Relaxed structures: Mg2NF

Hydrostatic pressure was applied to Mg2NF. The atoms and the lattice relaxed at each pressure.

Mg2NF (I41/amd), relaxed in OFR2 (VASP):
{"group": "I4_1/amd", "origin": 2, "cell": {"a": 4.161, "c": 10.013}, "sites": [["F", "4b", 0, 0.25, 0.375], ["Mg", "8e", 0, 0.25, 0.0878], ["N", "4a", 0, 0.25, 0.875]]}

Mg2NF (I41/amd), relaxed in LAK (VASP):
{"group": "I4_1/amd", "origin": 2, "cell": {"a": 4.158, "c": 10.095}, "sites": [["F", "4b", 0, 0.25, 0.375], ["Mg", "8e", 0, 0.25, 0.0864], ["N", "4a", 0, 0.25, 0.875]]}

Mg2NF (I41/amd), relaxed in vdW-DF-C09 (SIESTA):
{"group": "I4_1/amd", "origin": 2, "cell": {"a": 4.244, "c": 9.872}, "sites": [["F", "4a", 0, 0.25, 0.875], ["Mg", "8e", 0, 0.25, 0.1583], ["N", "4b", 0, 0.25, 0.375]]}

Mg2NF (I41/amd), at 5 GPa, relaxed in r2SCAN (VASP):
{"group": "I4_1/amd", "origin": 2, "cell": {"a": 4.127, "c": 9.782}, "sites": [["F", "4b", 0, 0.25, 0.375], ["Mg", "8e", 0, 0.25, 0.0897], ["N", "4a", 0, 0.25, 0.875]]}

Mg2NF (I41/amd), at 5 GPa, relaxed in PBEsol (VASP):
{"group": "I4_1/amd", "origin": 2, "cell": {"a": 4.146, "c": 9.738}, "sites": [["F", "4b", 0, 0.25, 0.375], ["Mg", "8e", 0, 0.25, 0.0909], ["N", "4a", 0, 0.25, 0.875]]}

Mg2NF (I41/amd), at 5 GPa, relaxed in OFR2 (VASP):
{"group": "I4_1/amd", "origin": 2, "cell": {"a": 4.126, "c": 9.75}, "sites": [["F", "4b", 0, 0.25, 0.375], ["Mg", "8e", 0, 0.25, 0.0902], ["N", "4a", 0, 0.25, 0.875]]}

Mg2NF (I41/amd), at 5 GPa, relaxed in vdW-DF-C09 (SIESTA):
{"group": "I4_1/amd", "origin": 2, "cell": {"a": 4.203, "c": 9.614}, "sites": [["F", "4b", 0, 0.25, 0.375], ["Mg", "8e", 0, 0.25, 0.0942], ["N", "4a", 0, 0.25, 0.875]]}

Mg2NF (I41/amd), at 10 GPa, relaxed in r2SCAN (VASP):
{"group": "I4_1/amd", "origin": 2, "cell": {"a": 4.099, "c": 9.549}, "sites": [["F", "4b", 0, 0.25, 0.375], ["Mg", "8e", 0, 0.25, 0.0922], ["N", "4a", 0, 0.25, 0.875]]}

Mg2NF (I41/amd), at 10 GPa, relaxed in PBEsol (VASP):
{"group": "I4_1/amd", "origin": 2, "cell": {"a": 4.117, "c": 9.495}, "sites": [["F", "4b", 0, 0.25, 0.375], ["Mg", "8e", 0, 0.25, 0.0935], ["N", "4a", 0, 0.25, 0.875]]}

Mg2NF (I41/amd), at 10 GPa, relaxed in OFR2 (VASP):
{"group": "I4_1/amd", "origin": 2, "cell": {"a": 4.098, "c": 9.518}, "sites": [["F", "4b", 0, 0.25, 0.375], ["Mg", "8e", 0, 0.25, 0.0925], ["N", "4a", 0, 0.25, 0.875]]}

Mg2NF (I41/amd), at 10 GPa, relaxed in vdW-DF-C09 (SIESTA):
{"group": "I4_1/amd", "origin": 2, "cell": {"a": 4.172, "c": 9.375}, "sites": [["F", "4a", 0, 0.25, 0.875], ["Mg", "8e", 0, 0.25, 0.1531], ["N", "4b", 0, 0.25, 0.375]]}

Mg2NF (I41/amd), at 20 GPa, relaxed in r2SCAN (VASP):
{"group": "I4_1/amd", "origin": 2, "cell": {"a": 4.053, "c": 9.154}, "sites": [["F", "4b", 0, 0.25, 0.375], ["Mg", "8e", 0, 0.25, 0.097], ["N", "4a", 0, 0.25, 0.875]]}

Mg2NF (I41/amd), at 20 GPa, relaxed in PBEsol (VASP):
{"group": "I4_1/amd", "origin": 2, "cell": {"a": 4.069, "c": 9.095}, "sites": [["F", "4b", 0, 0.25, 0.375], ["Mg", "8e", 0, 0.25, 0.0985], ["N", "4a", 0, 0.25, 0.875]]}

Mg2NF (I41/amd), at 20 GPa, relaxed in OFR2 (VASP):
{"group": "I4_1/amd", "origin": 2, "cell": {"a": 4.053, "c": 9.112}, "sites": [["F", "4b", 0, 0.25, 0.375], ["Mg", "8e", 0, 0.25, 0.0977], ["N", "4a", 0, 0.25, 0.875]]}

Mg2NF (I41/amd), at 20 GPa, relaxed in LAK (VASP):
{"group": "I4_1/amd", "origin": 2, "cell": {"a": 4.05, "c": 9.224}, "sites": [["F", "4a", 0, 0.25, 0.875], ["Mg", "8e", 0, 0.25, 0.1545], ["N", "4b", 0, 0.25, 0.375]]}

Mg2NF (I41/amd), at 20 GPa, relaxed in vdW-DF-C09 (SIESTA):
{"group": "I4_1/amd", "origin": 2, "cell": {"a": 4.115, "c": 8.995}, "sites": [["F", "4a", 0, 0.25, 0.875], ["Mg", "8e", 0, 0.25, 0.1481], ["N", "4b", 0, 0.25, 0.375]]}
